Relaxed structures: UFe4Al8

One point defect at a time was put into UFe4Al8: Al vacancy (12-fold site); Fe-on-Al antisite (12-fold site); U-on-Fe antisite. The perfect cell has 26 atoms. In each cell the atoms and the lattice relaxed.

UFe4Al8 (C2/m), spin-polarized, relaxed in PBEsol:
{"group": "C2/m", "cell": {"a": 9.92, "b": 8.601, "c": 4.941, "beta": 119.87}, "sites": [["Al", "4g", 0, 0.3415, 0], ["Al", "4h", 0, 0.218, 0.5], ["Al", "4i", 0.1585, 0.5, 0.6585], ["Al", "4i", 0.218, 0, 0.718], ["Fe", "4e", 0.25, 0.25, 0], ["Fe", "4f", 0.25, 0.25, 0.5], ["U", "2a", 0, 0, 0]]}

A neutral Al vacancy (12-fold site) in UFe4Al8 (C2/m), 26-atom cell, spin-polarized, relaxed in PBEsol:
25
Lattice="4.3003 -4.2739 -2.4478 -4.3003 -4.2739 2.4478 -4.3063 4.2739 -7.3539" pbc="T T T"
Fe -2.171 2.132 -8.558
Al -1.761 -0.077 -7.355
Al -4.298 1.406 -7.159
Fe -2.214 -2.159 -6.134
Al -0.011 -2.868 -5.096
Al -2.548 -4.351 -4.9
Al -4.305 -2.386 -4.903
U -8.579 0.023 -4.919
U -0.031 0.023 -4.888
Al -5.642 0.054 -4.885
Al -2.967 0.054 -4.922
Fe -6.395 -2.159 -3.673
Fe -2.138 -2.142 -3.697
Fe 2.144 -2.143 -3.676
Al -1.376 -4.283 -2.477
Al -0.001 -1.915 -2.45
Al -4.289 -1.319 -2.453
Al 1.373 -4.283 -2.424
Al -1.877 -0.009 -2.448
Fe -6.386 -2.16 -1.251
Fe 2.083 -6.434 -1.202
Fe -2.147 -2.143 -1.225
Al -0.015 -5.593 0
Al -2.427 -4.283 -0.005
Al -4.302 -2.408 -0.003

A neutral Al vacancy (12-fold site) in UFe4Al8 (C2/m), 26-atom cell, spin-polarized, relaxed in r2SCAN (doubtful):
25
Lattice="4.3703 -4.3812 -2.4728 -4.3703 -4.3812 2.4728 -4.3744 4.3812 -7.4254" pbc="T T T"
Al -1.924 -0.008 -7.429
U -4.362 4.36 -7.402
Al -4.365 1.367 -7.35
Fe -6.559 -2.185 -6.181
Fe -2.159 -2.172 -6.179
Fe 2.145 -2.186 -6.177
Fe -6.522 2.196 -6.198
Fe -2.218 2.209 -6.196
Al -0.011 -3.014 -5.025
Al -4.373 -2.4 -4.951
Al -5.724 0.048 -4.953
U -0.014 -0.022 -4.973
Al -2.452 -4.389 -4.946
Al -3.022 0.048 -4.949
Fe -2.188 -2.185 -3.72
Fe 2.173 -2.197 -3.72
Al -1.376 -4.39 -2.474
Al 1.374 -4.39 -2.475
Al -0.001 -1.972 -2.475
Al -4.381 -1.395 -2.457
Al -1.93 -0.008 -2.474
Fe -2.175 -2.197 -1.229
Al 0.009 -5.776 -0.02
Al -2.443 -4.39 -0.002
Al -4.371 -2.47 -0.002
